Relaxed structures: HfSnS4

In a sheet of HfSnS4, every S atom was replaced by Se or Te. Each began in the structure of HfSnS4, and the atoms and the in-plane lattice relaxed within its symmetry.

A sheet of HfSnS4, relaxed in r2SCAN (VASP):
6
Lattice="3.644 0 0 0 6.3897 0 0 0 15.9364" pbc="T T F"
S 0 2.174 6.522
S 1.822 5.339 6.519
Sn 0 0 7.968
Hf 1.822 3.195 7.968
S 1.822 1.051 9.417
S 0 4.215 9.414

A sheet of HfSnSe4, relaxed in r2SCAN (VASP):
6
Lattice="3.7841 0 0 0 6.6669 0 0 0 16.1027" pbc="T T F"
Se 0 2.282 6.486
Se 1.892 5.552 6.489
Sn 0 0 8.051
Hf 1.892 3.333 8.051
Se 1.892 1.115 9.613
Se 0 4.385 9.616

A sheet of HfSnTe4, relaxed in r2SCAN (VASP):
6
Lattice="3.9816 0 0 0 7.244 0 0 0 16.3656" pbc="T T F"
Te 0 2.481 6.433
Te 1.991 5.945 6.445
Sn 0 0 8.183
Hf 1.991 3.622 8.183
Te 1.991 1.299 9.921
Te 0 4.763 9.933

A sheet of HfSnSe4, held on the lattice of HfSnS4, relaxed in r2SCAN (VASP):
6
Lattice="3.6447 0 0 0 6.3894 0 0 0 15.9364" pbc="T T F"
Se 0 2.183 6.342
Se 1.822 5.318 6.346
Sn 0 0 7.968
Hf 1.822 3.195 7.968
Se 1.822 1.071 9.591
Se 0 4.206 9.594
